Fe6BP2 (P-62m)

The starting structure is a calculated one from the Open Quantum Materials Database.

We optimised the atoms and lattice with plane-wave r2SCAN in VASP, keeping the symmetry. We then ran the hybrid HSE06 (VASP) and AM05 (VASP) on the result. For comparison we relaxed it with PBEsol (GPAW).

Computing times, on virtual CPUs of a shared Intel Xeon server
Method | k-points | One run
r2SCAN (VASP) | 6×6×10 | not given
r2SCAN (GPAW) | 6×6×10 | 2.6 min on 8 CPUs
PBEsol (GPAW) | 6×6×10 | 63 s on 8 CPUs
AM05 (VASP) | 6×6×10 | not given
r2SCAN-L (VASP) | 6×6×10 | not given
HSE06 (VASP) | 6×6×10 | not given
RPA@PBEsol (VASP) | n/a | not given
One run is the wall time to compute the 9-atom cell from scratch, at fixed geometry with those k-points, plus any analysis of its bands, orbitals and charges, which differs between methods. HSE06 (VASP) takes its exact exchange from every second k-point along each axis. The RPA's time for a cell covers about twenty starts of its program, on the primitive cell and several k-meshes, which count as one run.

r2SCAN tends to overstate a metal's moments. The formation energy's elemental references include orthorhombic P. HSE06 tends to make a metal's bands too wide and its moments too large, so a GGA is often nearer to measurement. The density of states is a broadened average over interpolated bands, and can be 20% or more from the value at the Fermi level itself. The spins were started parallel.

data_Fe6BP2
_symmetry_space_group_name_H-M 'P-62m'
_symmetry_Int_Tables_number 189
_cell_length_a 5.96
_cell_length_b 5.96
_cell_length_c 3.05
_cell_angle_alpha 90
_cell_angle_beta 90
_cell_angle_gamma 120
loop_
_atom_site_label
_atom_site_fract_x
_atom_site_fract_y
_atom_site_fract_z
B1 0 0 0
P1 0.3333 0.6667 0.5
Fe1 0 0.3896 0
Fe2 0 0.7512 0.5

Method | Formation energy (eV/atom) | Spin moment per atom (μB) | Volume per atom (Å³) | Density of states at E_F (states/eV per atom)
r2SCAN | −0.276 | 1.37 | 10.42 | 0.55
HSE06 | n/a | 1.65 | n/a | 0.23
PBEsol | −0.447 | 1.24 | 10.25 | 0.72
AM05 | n/a | 1.26 | n/a | 0.76

It has no band gap in r2SCAN, and the states at the Fermi level are mainly Fe d. It has none in HSE06 either.

The RPA's numerical error is about 5 meV per atom in a crystal with a clear gap and 15 in one without (40 in a magnetic metal), or at times three times that, so it doesn't resolve smaller differences. Its formation energies count from magnetic elements whose own energies can be 0.1 to 0.2 eV per atom off. Per Fe atom, the RPA's numerical error is 1.5 times as large. In RPA@PBEsol (VASP), at the r2SCAN geometry and so with some strain energy, this crystal's formation energy from the elements is −0.331 eV/atom, and a state without spin lies 251 meV per Fe atom higher.